Triclinic Y4SeS7 from first principles

Y4SeS7 was derived from YS2 (C2/m) by replacing 12.5% of the S by Se in an ordered pattern.

HSE06: hybrid DFT, gave the structure
r2SCAN: meta-GGA DFT, relaxed for itself
SevenNet-0+D3(BJ): machine-learned potential, relaxed for itself

Computing times, on virtual CPUs of a shared AMD EPYC server
Method | k-points | One run
HSE06 | 3×2×2 | 94 s on 1 CPU
r2SCAN | 6×4×4 | 2.5 min on 1 CPU
r2SCAN+D3(BJ)-ATM | 6×4×4 | 84 s on 1 CPU
SevenNet-0+D3(BJ) | n/a | under 1 s on 1 CPU
One run is the wall time to compute the 12-atom cell from scratch, at fixed geometry with those k-points, plus any analysis of its bands, orbitals and charges, which differs between methods. Semilocal runs correct the energies, forces and stresses of HSE06 for a coarse k-mesh, and a single run's time leaves them out.

The formation energy's elemental references include the S8 molecule. The HSE06 k-mesh is coarse, which can put its gap about 0.05 eV off.

data_Y4SeS7
_symmetry_space_group_name_H-M 'P1'
_symmetry_Int_Tables_number 1
_cell_length_a 4.935
_cell_length_b 7.876
_cell_length_c 8.453
_cell_angle_alpha 62.53
_cell_angle_beta 73.38
_cell_angle_gamma 81.79
loop_
_atom_site_label
_atom_site_fract_x
_atom_site_fract_y
_atom_site_fract_z
Se1 0.7781 0.6493 0.8405
S1 0.2881 0.1444 0.8466
S2 0.2144 0.3531 0.1542
S3 0.7176 0.8544 0.1549
S4 0.3158 0.9232 0.548
S5 0.819 0.424 0.5447
S6 0.6826 0.0764 0.4546
S7 0.1839 0.5775 0.4516
Y1 0.1561 0.9788 0.2233
Y2 0.6528 0.4737 0.2279
Y3 0.8499 0.0291 0.7776
Y4 0.3416 0.5162 0.776

Band gap (eV): HSE06 gives 2.76, r2SCAN gives 2.13
Formation energy (eV/atom): HSE06 gives −1.932, r2SCAN gives −2.004, SevenNet-0+D3(BJ) gives −1.838
Volume per atom (Å³): HSE06 gives 23.28, r2SCAN gives 23.43, SevenNet-0+D3(BJ) gives 23.02
Bulk modulus (GPa): HSE06 gives 74, r2SCAN gives 74, SevenNet-0+D3(BJ) gives 69

In HSE06 the gap is indirect.

At 0 K, PBEsol in a DFT program finds no imaginary vibration at the zone centre. Its HSE06 energy of mixing from YS2 and YSe2 in the C2/m structure is +12 meV/atom.